Relaxed structures: Li2NbBiO6

Biaxial strain was applied to Li2NbBiO6 in the (0001) plane. Positive strain is tensile. Indices refer to the conventional cell of the ordered crystal (R-3). The atoms and the rest of the lattice relaxed, so that the only stress is the imposed one.

Li2NbBiO6 (R-3), +0.8% biaxial strain in the (0001) plane, relaxed in PBEsol (VASP):
{"group": "R-3", "cell": {"a": 5.252, "c": 14.21}, "sites": [["Bi", "3a", 0, 0, 0], ["Li", "6c", 0, 0, 0.217], ["Nb", "3b", 0, 0, 0.5], ["O", "18f", 0.0038, 0.3696, 0.2436]]}

Li2NbBiO6 (R-3), +1.6% biaxial strain in the (0001) plane, relaxed in PBEsol (VASP):
{"group": "R-3", "cell": {"a": 5.294, "c": 14.1}, "sites": [["Bi", "3a", 0, 0, 0], ["Li", "6c", 0, 0, 0.2208], ["Nb", "3b", 0, 0, 0.5], ["O", "18f", 0.0049, 0.3715, 0.2439]]}

Li2NbBiO6 (R-3), +2.4% biaxial strain in the (0001) plane, relaxed in PBEsol (VASP):
{"group": "R-3", "cell": {"a": 5.336, "c": 13.986}, "sites": [["Bi", "3a", 0, 0, 0], ["Li", "6c", 0, 0, 0.2253], ["Nb", "3b", 0, 0, 0.5], ["O", "18f", 0.0062, 0.3733, 0.2443]]}

Li2NbBiO6 (R-3), +2.4% biaxial strain in the (0001) plane, other dimensions held, relaxed in PBEsol (VASP):
{"group": "R-3", "cell": {"a": 5.336, "c": 14.316}, "sites": [["Bi", "3a", 0, 0, 0], ["Li", "6c", 0, 0, 0.2181], ["Nb", "3b", 0, 0, 0.5], ["O", "18f", 0.0041, 0.3756, 0.2432]]}
